Orthorhombic HgZnSe2 from first principles

The starting structure is a calculated one from the Alexandria database (agm003153634).

r2SCAN: meta-GGA DFT (our DFT code), gave the structure
G0W0@r2SCAN: many-body GW (VASP), at the r2SCAN geometry

Computing times, on virtual CPUs of a shared AMD EPYC server
Method | k-points | One run
r2SCAN (our DFT code) | 6×3×4 | 68 s on 1 CPU
mBJ (VASP) | 6×3×4 | not given
TASK (GPAW) | 6×3×4 | not given
HISS (our DFT code) | 3×2×2 | 77 s on 1 CPU
HSE06 (VASP) | 4×2×3 | not given
G0W0@r2SCAN (VASP) | 3×2×2 | not given
evGW@r2SCAN (VASP) | 2×1×2 | not given
One run is the wall time to compute the 8-atom cell from scratch, at fixed geometry with those k-points, plus any analysis of its bands, orbitals and charges, which differs between methods. Semilocal runs correct the energies, forces and stresses of HSE06 (VASP) for a coarse k-mesh, and a single run's time leaves them out.

The G0W0@r2SCAN gap is rough, as its basis and k-mesh aren't fully converged. Spin-orbit coupling is left out of the properties listed below, though the crystal holds Hg. For the thermal conductivity, force constants were fitted to randomly displaced supercells, with k-meshes of their own, for the phonons' Boltzmann equation with three-phonon, four-phonon and isotope scattering. The crystal is perfect, ordered and at its 0 K volume, and conduction and scattering by electrons are left out. With r2SCAN or PBEsol, half of about 90 measured crystals came within a fifth and nine in ten within a factor of 2, not counting the softest and most anharmonic, for which no value is given. Heat that tunnels between modes is added, by Wigner's formula. Where a gap was too narrow for Born charges, long-range dipole forces are left out, which in tests changed a value by up to about 10%. A random alloy can conduct several times less than an ordered one, and tens of times less if its masses differ widely. A learned potential lacks long-range dipole forces, and is typically 10 to 25% from DFT.

Band gap (eV): r2SCAN gives 0.34, G0W0@r2SCAN gives 0.67
Formation energy (eV/atom): r2SCAN gives −0.536
Volume per atom (Å³): r2SCAN gives 25.85
Mean lattice thermal conductivity at 300 K (W/(m K)): r2SCAN gives 1.16

In r2SCAN the valence edge is mainly Se p; the conduction edge is mainly Hg s, Zn s and Se s. evGW@r2SCAN tends to overestimate gaps. The self-consistent evGW@r2SCAN in the program VASP gives a band gap of 0.63 eV. The hybrid HISS in our DFT code disagrees on the band gap, giving 1.21 eV. PBEsol in our DFT code disagrees on the mean lattice thermal conductivity at 300 K, giving 1.66 W/(m K).

At 0 K, r2SCAN finds no imaginary vibration at the zone centre.

The crystal is orthorhombic (Pmn21). Its primitive cell in POSCAR format:
HgZnSe2
1.0
4.1605 0 0
0 8.3971 0
0 0 5.9189
Zn Se Hg
2 4 2
Direct
0 0.6177 0.9993
0.5 0.3823 0.4993
0 0.3943 0.2703
0.5 0.6057 0.7703
0 0.8633 0.2198
0.5 0.1367 0.7198
0 0.1418 0
0.5 0.8582 0.5